Relaxed structures: CuV2O6

A uniaxial stress strained CuV2O6 along [001]. Positive strain is tensile. The atoms and the rest of the lattice relaxed, so that the only stress is the imposed one.

CuV2O6 (P-1), -2% uniaxial strain along [001], spin-polarized, relaxed in HSE06:
{"group": "P-1", "cell": {"a": 3.613, "b": 5.074, "c": 6.658, "alpha": 80.64, "beta": 86.66, "gamma": 76.03}, "sites": [["Cu", "1a", 0, 0, 0], ["O", "2i", 0.1118, 0.8188, 0.7663], ["O", "2i", 0.2612, 0.5, 0.393], ["O", "2i", 0.281, 0.2697, 0.8762], ["V", "2i", 0.2256, 0.5234, 0.6844]]}

CuV2O6 (P-1), -2% uniaxial strain along [001], spin-polarized, relaxed in PBEsol:
{"group": "P-1", "cell": {"a": 3.603, "b": 4.968, "c": 6.595, "alpha": 79.32, "beta": 86.68, "gamma": 75.49}, "sites": [["Cu", "1a", 0, 0, 0], ["O", "2i", 0.1004, 0.8471, 0.7579], ["O", "2i", 0.2641, 0.4917, 0.3922], ["O", "2i", 0.2807, 0.2759, 0.8892], ["V", "2i", 0.2211, 0.5347, 0.6845]]}

CuV2O6 (P-1), -2% uniaxial strain along [001], spin-polarized, relaxed in r2SCAN:
{"group": "P-1", "cell": {"a": 3.605, "b": 4.905, "c": 6.55, "alpha": 76.83, "beta": 87.04, "gamma": 74.32}, "sites": [["Cu", "1a", 0, 0, 0], ["O", "2i", 0.0865, 0.8726, 0.7471], ["O", "2i", 0.2736, 0.4623, 0.399], ["O", "2i", 0.2878, 0.2867, 0.8933], ["V", "2i", 0.2144, 0.5535, 0.6803]]}

CuV2O6 (P-1), -1% uniaxial strain along [001], spin-polarized, relaxed in HSE06:
{"group": "P-1", "cell": {"a": 3.606, "b": 5.065, "c": 6.727, "alpha": 80.79, "beta": 86.26, "gamma": 75.65}, "sites": [["Cu", "1a", 0, 0, 0], ["O", "2i", 0.1059, 0.8177, 0.7674], ["O", "2i", 0.2624, 0.5005, 0.3937], ["O", "2i", 0.2793, 0.2683, 0.8733], ["V", "2i", 0.2227, 0.5225, 0.6839]]}

CuV2O6 (P-1), -1% uniaxial strain along [001], spin-polarized, relaxed in PBEsol:
{"group": "P-1", "cell": {"a": 3.593, "b": 4.983, "c": 6.662, "alpha": 80.07, "beta": 86.49, "gamma": 75.33}, "sites": [["Cu", "1a", 0, 0, 0], ["O", "2i", 0.0996, 0.8383, 0.7623], ["O", "2i", 0.2619, 0.5004, 0.3918], ["O", "2i", 0.2811, 0.271, 0.8856], ["V", "2i", 0.2218, 0.5285, 0.6854]]}

CuV2O6 (P-1), -1% uniaxial strain along [001], spin-polarized, relaxed in r2SCAN:
{"group": "P-1", "cell": {"a": 3.598, "b": 4.903, "c": 6.615, "alpha": 77.16, "beta": 86.77, "gamma": 74.06}, "sites": [["Cu", "1a", 0, 0, 0], ["O", "2i", 0.0832, 0.8696, 0.7494], ["O", "2i", 0.2738, 0.4646, 0.3991], ["O", "2i", 0.2866, 0.285, 0.8905], ["V", "2i", 0.2129, 0.5513, 0.6805]]}

CuV2O6 (P-1), +1% uniaxial strain along [001], spin-polarized, relaxed in HSE06:
{"group": "P-1", "cell": {"a": 3.588, "b": 5.062, "c": 6.863, "alpha": 81.38, "beta": 85.61, "gamma": 75.07}, "sites": [["Cu", "1a", 0, 0, 0], ["O", "2i", 0.0975, 0.8098, 0.7725], ["O", "2i", 0.2631, 0.5053, 0.3951], ["O", "2i", 0.2778, 0.2618, 0.8662], ["V", "2i", 0.2193, 0.5175, 0.6835]]}

CuV2O6 (P-1), +1% uniaxial strain along [001], spin-polarized, relaxed in PBEsol:
{"group": "P-1", "cell": {"a": 3.579, "b": 4.969, "c": 6.796, "alpha": 80.47, "beta": 85.79, "gamma": 74.58}, "sites": [["Cu", "1a", 0, 0, 0], ["O", "2i", 0.0888, 0.8346, 0.7657], ["O", "2i", 0.2633, 0.5034, 0.3933], ["O", "2i", 0.2787, 0.2673, 0.8794], ["V", "2i", 0.2171, 0.5256, 0.6847]]}

CuV2O6 (P-1), +1% uniaxial strain along [001], spin-polarized, relaxed in r2SCAN:
{"group": "P-1", "cell": {"a": 3.589, "b": 4.917, "c": 6.745, "alpha": 78.54, "beta": 86.3, "gamma": 73.88}, "sites": [["Cu", "1a", 0, 0, 0], ["O", "2i", 0.0824, 0.8555, 0.756], ["O", "2i", 0.2696, 0.4813, 0.3961], ["O", "2i", 0.285, 0.2778, 0.8851], ["V", "2i", 0.2139, 0.5404, 0.6825]]}

CuV2O6 (P-1), +2% uniaxial strain along [001], spin-polarized, relaxed in HSE06:
{"group": "P-1", "cell": {"a": 3.581, "b": 5.056, "c": 6.931, "alpha": 81.62, "beta": 85.24, "gamma": 74.82}, "sites": [["Cu", "1a", 0, 0, 0], ["O", "2i", 0.0927, 0.8071, 0.7744], ["O", "2i", 0.2639, 0.5067, 0.3959], ["O", "2i", 0.2761, 0.2594, 0.8629], ["V", "2i", 0.2172, 0.5156, 0.6832]]}

CuV2O6 (P-1), +2% uniaxial strain along [001], spin-polarized, relaxed in PBEsol:
{"group": "P-1", "cell": {"a": 3.571, "b": 4.969, "c": 6.863, "alpha": 80.93, "beta": 85.45, "gamma": 74.32}, "sites": [["Cu", "1a", 0, 0, 0], ["O", "2i", 0.0852, 0.8299, 0.7683], ["O", "2i", 0.2627, 0.5082, 0.3936], ["O", "2i", 0.277, 0.2643, 0.8761], ["V", "2i", 0.2159, 0.5221, 0.6847]]}

CuV2O6 (P-1), +2% uniaxial strain along [001], spin-polarized, relaxed in r2SCAN:
{"group": "P-1", "cell": {"a": 3.582, "b": 4.919, "c": 6.81, "alpha": 79.05, "beta": 86.03, "gamma": 73.68}, "sites": [["Cu", "1a", 0, 0, 0], ["O", "2i", 0.0802, 0.8502, 0.7588], ["O", "2i", 0.2684, 0.4873, 0.3957], ["O", "2i", 0.2838, 0.2748, 0.8824], ["V", "2i", 0.2134, 0.5363, 0.683]]}

CuV2O6 (P-1), +2% uniaxial strain along [001], other dimensions held, spin-polarized, relaxed in HSE06:
{"group": "P-1", "cell": {"a": 3.596, "b": 5.071, "c": 6.931, "alpha": 80.94, "beta": 85.91, "gamma": 75.36}, "sites": [["Cu", "1a", 0, 0, 0], ["O", "2i", 0.1001, 0.8027, 0.7774], ["O", "2i", 0.2646, 0.4995, 0.3967], ["O", "2i", 0.2806, 0.2564, 0.8613], ["V", "2i", 0.2201, 0.5171, 0.6829]]}

CuV2O6 (P-1), +2% uniaxial strain along [001], other dimensions held, spin-polarized, relaxed in PBEsol:
{"group": "P-1", "cell": {"a": 3.588, "b": 4.97, "c": 6.863, "alpha": 79.81, "beta": 86.0, "gamma": 74.81}, "sites": [["Cu", "1a", 0, 0, 0], ["O", "2i", 0.0888, 0.8323, 0.7686], ["O", "2i", 0.2667, 0.4932, 0.3957], ["O", "2i", 0.2797, 0.2653, 0.8753], ["V", "2i", 0.2162, 0.5284, 0.6834]]}

CuV2O6 (P-1), +2% uniaxial strain along [001], other dimensions held, spin-polarized, relaxed in r2SCAN:
{"group": "P-1", "cell": {"a": 3.593, "b": 4.908, "c": 6.814, "alpha": 77.41, "beta": 86.43, "gamma": 73.85}, "sites": [["Cu", "1a", 0, 0, 0], ["O", "2i", 0.0793, 0.8574, 0.7574], ["O", "2i", 0.2746, 0.4672, 0.4005], ["O", "2i", 0.2857, 0.2777, 0.8816], ["V", "2i", 0.2111, 0.5463, 0.6802]]}
